Computed properties of Co3Si3Ge (Cm)

Co3Si3Ge was modelled from Co3Ge4 (C2/m) by replacing 75% of the Ge by Si in an ordered pattern.

We optimised the atoms and lattice with plane-wave r2SCAN in our DFT code, keeping the symmetry. We then ran RPA@r2SCAN (VASP) on the result. For comparison we relaxed it with the hybrid HSE06 (our DFT code) and PBEsol (our DFT code).

Computing times, on virtual CPUs of a shared AMD EPYC server
Method | k-points | One run
r2SCAN (our DFT code) | 11×11×8 | 3.2 min on 1 CPU
r2SCAN (VASP) | 11×11×8 | not given
PBEsol (our DFT code) | 11×11×8 | 2.1 min on 1 CPU
r2SCAN (our DFT code, second run) | 11×11×8 | 1.9 min on 1 CPU
HSE06 (our DFT code) | 9×9×7 | 1.8 min on 6 CPUs
RPA@r2SCAN (VASP) | n/a | not given
One run is the wall time to compute the 7-atom cell from scratch, at fixed geometry with those k-points, plus any analysis of its bands, orbitals and charges, which differs between methods. The RPA's time for a cell covers about twenty starts of its program, on the primitive cell and several k-meshes, which count as one run.

The properties listed below are for a state with no moment on Co. The RPA's numerical error is about 5 meV per atom in a crystal with a clear gap and 15 in one without, or at times three times that, so it doesn't resolve smaller differences. Its formation energies count from magnetic elements whose own energies can be 0.1 to 0.2 eV per atom off. HSE06 tends to make a metal's bands too wide and its moments too large, so a GGA is often nearer to measurement. The density of states is a broadened average over interpolated bands, and can be 20% or more from the value at the Fermi level itself.

Formation energy (eV/atom): r2SCAN gives −0.166, HSE06 gives −0.038, PBEsol gives −0.390, RPA@r2SCAN gives −0.135
Volume per atom (Å³): r2SCAN gives 12.69, HSE06 gives 12.51, PBEsol gives 12.58
Density of states within 0.4 eV of E_F (states/eV per atom): r2SCAN gives 0.70, HSE06 gives 0.41, PBEsol gives 0.75

It has no band gap in r2SCAN, and the states at the Fermi level are mainly Co d. It has none in HSE06 either.

At 0 K, PBEsol finds no imaginary vibration at the zone centre.

The crystal is monoclinic (Cm). Its primitive cell in extended XYZ format, in Å:
7
Lattice="5.4399 -1.8042 -0.0792 5.4399 1.8042 -0.0792 -0.9695 0 4.5384" pbc="T T T"
Co 9.919 0 4.329
Co 2.026 0 1.458
Co 7.931 0 2.927
Si 1.213 0 3.737
Si 8.732 0 0.651
Si 3.994 0 3.018
Ge 5.826 0 1.399